Monoclinic Al5In3P4As2Sb2 from first principles

Al5In3P4As2Sb2 was derived from In4P2AsSb (Pm; itself made from In4P3As by substitution) by replacing 62.5% of the In by Al in an ordered pattern.

The geometry is from PBEsol (VASP, 450 eV cutoff) under symmetry constraints. Single-point runs followed with the hybrid B3LYP (VASP).

Computing times, on virtual CPUs of a shared server
Method | k-points | Work | Runs | Total CPU time
PBEsol (VASP) | 4×4×4 | 5 cells of 16 atoms, relaxed | 54 | 6 h
r2SCAN (VASP) | 4×4×4 | 5 cells of 16 atoms, fixed geometry | 21 | 3.5 h
B3LYP (VASP) | 3×3×3 | 3 cells of 16 atoms, fixed geometry | 3 | 9.8 h
This crystal was computed as one of a series. A total includes any relaxation, mostly from another method's geometry, and further runs for band edges, spin states, other properties or references, whose cells and meshes can differ.

Spin-orbit coupling is left out of the properties listed below, though the crystal holds Sb. The formation energy's elemental references include orthorhombic P.

Property | Method and value
Band gap (eV) | PBEsol gives 0.54, B3LYP gives 1.69
Formation energy (eV/atom) | PBEsol gives −0.266
Volume per atom (Å³) | PBEsol gives 24.91

In PBEsol the gap is direct in this ordered cell; the conduction edge is mainly P s and Al s. The tight-binding model GFN1-xTB has no result, as it failed a test of convergence.

At 0 K, the machine-learned potential PET-OMAD-S finds no imaginary vibration at the zone centre. Its PBEsol energy of mixing from In4P2AsSb and Al4P2AsSb in the Pm structure is +11 meV/atom.

data_Al5In3P4As2Sb2
_symmetry_space_group_name_H-M 'Cm'
_symmetry_Int_Tables_number 8
_cell_length_a 14.302
_cell_length_b 8.266
_cell_length_c 8.249
_cell_angle_alpha 90
_cell_angle_beta 125.16
_cell_angle_gamma 90
loop_
_atom_site_label
_atom_site_fract_x
_atom_site_fract_y
_atom_site_fract_z
P1 0.13 0 0.3893
P2 0.6354 0 0.3849
P3 0.3655 0.25 0.8635
As1 0.3698 0.2603 0.3722
In1 0.9941 0 0.0069
In2 0.4934 0 0.006
Al1 0.2637 0.2486 0.0093
Al2 0.2459 0.2506 0.5022
Al3 0.9975 0 0.4814
In3 0.4968 0 0.4835
Sb1 0.1286 0 0.8691
Sb2 0.6344 0 0.8847